Relaxed structures: Ga4P3As

In Ga4P3As, every Ga atom was replaced by Al or In. Each began in the structure of Ga4P3As, and the atoms and the lattice relaxed within its symmetry.

Ga4P3As (P-4m2), relaxed in PBEsol (VASP):
{"group": "P-4m2", "cell": {"a": 3.886, "c": 10.966}, "sites": [["As", "1b", 0.5, 0.5, 0], ["Ga", "2g", 0, 0.5, 0.3774], ["Ga", "2g", 0, 0.5, 0.868], ["P", "1c", 0.5, 0.5, 0.5], ["P", "2e", 0, 0, 0.2546]]}

Ga4P3As (P-4m2), relaxed in PBE (GPAW):
{"group": "P-4m2", "cell": {"a": 3.961, "c": 11.183}, "sites": [["As", "1b", 0.5, 0.5, 0], ["Ga", "2g", 0, 0.5, 0.3773], ["Ga", "2g", 0, 0.5, 0.8684], ["P", "1c", 0.5, 0.5, 0.5], ["P", "2e", 0, 0, 0.2544]]}

In4P3As (P-4m2), relaxed in PBEsol (VASP):
{"group": "P-4m2", "cell": {"a": 4.197, "c": 11.843}, "sites": [["As", "1b", 0.5, 0.5, 0], ["In", "2g", 0, 0.5, 0.3773], ["In", "2g", 0, 0.5, 0.8685], ["P", "1c", 0.5, 0.5, 0.5], ["P", "2e", 0, 0, 0.2545]]}

Al4P3As (P-4m2), held on the lattice of Ga4P3As, relaxed in PBEsol (VASP):
{"group": "P-4m2", "cell": {"a": 3.885, "c": 10.966}, "sites": [["Al", "2g", 0, 0.5, 0.3774], ["Al", "2g", 0, 0.5, 0.8681], ["As", "1b", 0.5, 0.5, 0], ["P", "1c", 0.5, 0.5, 0.5], ["P", "2e", 0, 0, 0.2546]]}

Al4P3As (P-4m2), held on the lattice of Ga4P3As, relaxed in PBE (GPAW):
{"group": "P-4m2", "cell": {"a": 3.961, "c": 11.183}, "sites": [["Al", "2g", 0, 0.5, 0.3775], ["Al", "2g", 0, 0.5, 0.8681], ["As", "1b", 0.5, 0.5, 0], ["P", "1c", 0.5, 0.5, 0.5], ["P", "2e", 0, 0, 0.2547]]}
